Relaxed structures: SnSiGe2

The amount of P in SnSiGe2 was varied, by putting it in place of one Ge atom (site 5 of 6) in cells of 36 and 12 atoms. In each cell the atoms and the lattice relaxed.

SnSiGe2 (P3m1), relaxed in PBEsol (GPAW):
{"group": "P3m1", "cell": {"a": 4.128, "c": 20.23}, "sites": [["Ge", "1a", 0, 0, 0.3658], ["Ge", "1a", 0, 0, 0.8769], ["Ge", "1b", "1/3", "2/3", 0.0314], ["Ge", "1b", "1/3", "2/3", 0.5444], ["Ge", "1c", "2/3", "1/3", 0.1862], ["Ge", "1c", "2/3", "1/3", 0.7226], ["Si", "1a", 0, 0, 0.9961], ["Si", "1b", "1/3", "2/3", 0.1507], ["Si", "1c", "2/3", "1/3", 0.8412], ["Sn", "1a", 0, 0, 0.4955], ["Sn", "1b", "1/3", "2/3", 0.674], ["Sn", "1c", "2/3", "1/3", 0.317]]}

P substituting for Ge (site 5 of 6) in SnSiGe2 (P3m1), 5.56% P, relaxed in PBEsol (GPAW):
{"group": "P31m", "cell": {"a": 7.16, "c": 20.122}, "sites": [["Ge", "1a", 0, 0, 0.8149], ["Ge", "2b", "1/3", "2/3", 0.2751], ["Ge", "2b", "1/3", "2/3", 0.815], ["Ge", "3c", 0, 0.3332, 0.1243], ["Ge", "3c", 0, 0.3341, 0.6347], ["Ge", "3c", 0, 0.6663, 0.9698], ["Ge", "3c", 0, 0.6701, 0.4554], ["P", "1a", 0, 0, 0.2756], ["Si", "1a", 0, 0, 0.1597], ["Si", "2b", "1/3", "2/3", 0.1567], ["Si", "3c", 0, 0.3305, 0.0043], ["Si", "3c", 0, 0.6665, 0.8496], ["Sn", "1a", 0, 0, 0.6829], ["Sn", "2b", "1/3", "2/3", 0.6835], ["Sn", "3c", 0, 0.3355, 0.5041], ["Sn", "3c", 0, 0.6694, 0.325]]}

P substituting for Ge (site 5 of 6) in SnSiGe2 (P3m1), 16.7% P, relaxed in PBEsol (GPAW):
12
Lattice="4.1504 0.0007 -0.0019 -2.0758 3.594 0.001 0.0092 0 19.7806" pbc="T T T"
Ge 0 2.396 0.521
Si 0.001 2.396 2.938
Ge 2.077 1.198 3.639
Sn 2.078 1.198 6.292
Ge 0.003 0 7.263
Sn 0.005 0 9.895
Ge 0.005 2.396 10.865
Sn 0.006 2.396 13.497
P 2.082 1.198 14.336
Si 2.083 1.198 16.615
Ge 0.008 0 17.196
Si 0.009 0 19.611
